Relaxed structures: InGaAlP3

Biaxial strain was applied to InGaAlP3 in the (0001) plane. Positive strain is tensile. Indices refer to the conventional cell of the ordered crystal (P3m1). The atoms and the rest of the lattice relaxed, so that the only stress is the imposed one.

InGaAlP3 (P3m1), +0.5% biaxial strain in the (0001) plane, relaxed in r2SCAN (VASP):
{"group": "P3m1", "cell": {"a": 3.981, "c": 9.727}, "sites": [["Al", "1b", "1/3", "2/3", 0.6738], ["Ga", "1a", 0, 0, 0.9929], ["In", "1c", "2/3", "1/3", 0.332], ["P", "1a", 0, 0, 0.7492], ["P", "1b", "1/3", "2/3", 0.432], ["P", "1c", "2/3", "1/3", 0.07]]}

InGaAlP3 (P3m1), +0.5% biaxial strain in the (0001) plane, relaxed in PBEsol (VASP):
{"group": "P3m1", "cell": {"a": 3.972, "c": 9.698}, "sites": [["Al", "1b", "1/3", "2/3", 0.674], ["Ga", "1a", 0, 0, 0.9935], ["In", "1c", "2/3", "1/3", 0.3317], ["P", "1a", 0, 0, 0.7495], ["P", "1b", "1/3", "2/3", 0.4314], ["P", "1c", "2/3", "1/3", 0.07]]}

InGaAlP3 (P3m1), +1% biaxial strain in the (0001) plane, relaxed in r2SCAN (VASP):
{"group": "P3m1", "cell": {"a": 4.0, "c": 9.703}, "sites": [["Al", "1b", "1/3", "2/3", 0.674], ["Ga", "1a", 0, 0, 0.9932], ["In", "1c", "2/3", "1/3", 0.3326], ["P", "1a", 0, 0, 0.7488], ["P", "1b", "1/3", "2/3", 0.4316], ["P", "1c", "2/3", "1/3", 0.0698]]}

InGaAlP3 (P3m1), +1.5% biaxial strain in the (0001) plane, relaxed in r2SCAN (VASP):
{"group": "P3m1", "cell": {"a": 4.02, "c": 9.68}, "sites": [["Al", "1b", "1/3", "2/3", 0.6742], ["Ga", "1a", 0, 0, 0.9936], ["In", "1c", "2/3", "1/3", 0.3332], ["P", "1a", 0, 0, 0.7484], ["P", "1b", "1/3", "2/3", 0.4311], ["P", "1c", "2/3", "1/3", 0.0696]]}

InGaAlP3 (P3m1), +1.5% biaxial strain in the (0001) plane, relaxed in PBEsol (VASP):
{"group": "P3m1", "cell": {"a": 4.011, "c": 9.647}, "sites": [["Al", "1b", "1/3", "2/3", 0.6744], ["Ga", "1a", 0, 0, 0.9941], ["In", "1c", "2/3", "1/3", 0.3329], ["P", "1a", 0, 0, 0.7486], ["P", "1b", "1/3", "2/3", 0.4304], ["P", "1c", "2/3", "1/3", 0.0695]]}

InGaAlP3 (P3m1), +1.5% biaxial strain in the (0001) plane, other dimensions held, relaxed in r2SCAN (VASP):
{"group": "P3m1", "cell": {"a": 4.02, "c": 9.751}, "sites": [["Al", "1b", "1/3", "2/3", 0.6738], ["Ga", "1a", 0, 0, 0.9931], ["In", "1c", "2/3", "1/3", 0.3329], ["P", "1a", 0, 0, 0.7488], ["P", "1b", "1/3", "2/3", 0.4314], ["P", "1c", "2/3", "1/3", 0.07]]}

InGaAlP3 (P3m1), +1.5% biaxial strain in the (0001) plane, other dimensions held, relaxed in PBEsol (VASP):
{"group": "P3m1", "cell": {"a": 4.011, "c": 9.723}, "sites": [["Al", "1b", "1/3", "2/3", 0.674], ["Ga", "1a", 0, 0, 0.9937], ["In", "1c", "2/3", "1/3", 0.3325], ["P", "1a", 0, 0, 0.7491], ["P", "1b", "1/3", "2/3", 0.4308], ["P", "1c", "2/3", "1/3", 0.07]]}
